Crystal record: VCr2CoRh4 (I4/mmm)

This crystal was built from VCr2Rh5 (I4/mmm) by replacing 20% of the Rh by Co in an ordered pattern.

How was it computed?
VASP relaxed the cell in PBEsol, with PBE PAW potentials (V_sv, Cr_pv, Co, Rh_pv), a 500 eV cutoff, Gaussian smearing of 0.1 eV. A copy was also relaxed with the machine-learned potential SevenNet-0.

Computing times, on virtual CPUs of a shared Intel Xeon server
Method | k-points | One run
PBEsol (VASP) | 9×9×9 | not given
r2SCAN (GPAW) | 9×9×9 | 18 min on 8 CPUs
SevenNet-0 | n/a | under 1 s on 1 CPU
PBEsol+DMFT (w2dynamics) | 10×10×10 | not given
One run is the wall time to compute the 8-atom cell from scratch, at fixed geometry with those k-points, plus any analysis of its bands, orbitals and charges, which differs between methods. DMFT's k-points and times are for primitive cells, which can have fewer atoms, and one run covers its bands and all the iterations of its loop.

Bulk VCr2CoRh4 was computed with parallel spins. At its relaxed geometry under PBEsol, one antiparallel start ends about 25 meV per magnetic atom higher, and no other order was tried.

Where are the atoms?
The crystal is tetragonal (I4/mmm). Its primitive cell in POSCAR format:
VCr2CoRh4
1.0
-2.6407 2.6407 3.5986
2.6407 -2.6407 3.5986
2.6407 2.6407 -3.5986
V Cr Co Rh
1 2 1 4
Direct
0 0 0
0.5 0 0.5
0 0.5 0.5
0.5 0.5 0
0.5 0.5 0.5
0.5 0 0
0 0 0.5
0 0.5 0

What does the calculation predict?
Property | Method and value
Formation energy (eV/atom) | SevenNet-0 gives −0.123
Volume per atom (Å³) | SevenNet-0 gives 13.26
Bulk modulus (GPa) | SevenNet-0 gives 214

Dynamical mean-field theory (PBEsol+DMFT in w2dynamics; U = 7.3 eV and J = 0.88 eV on Co d; U = 4.5 eV and J = 0.7 eV on Cr d; U = 4.5 eV and J = 0.67 eV on Rh d; U = 4.9 eV and J = 0.64 eV on V d) describes the paramagnet at 600 K. Such results depend on U and J. The paramagnet is a metal whose quasiparticles are damped, so its mass enhancement is rough. It has a mass enhancement of 2.1 and unscreened d moments of up to 1.4 μB.

What is known of its stability?
At 0 K, SevenNet-0 finds it unstable, with imaginary vibration at the zone centre (down to 66i cm⁻¹). Its PBEsol energy of mixing from VCr2Rh5 and VCr2Co5 in the I4/mmm structure is +16 meV/atom.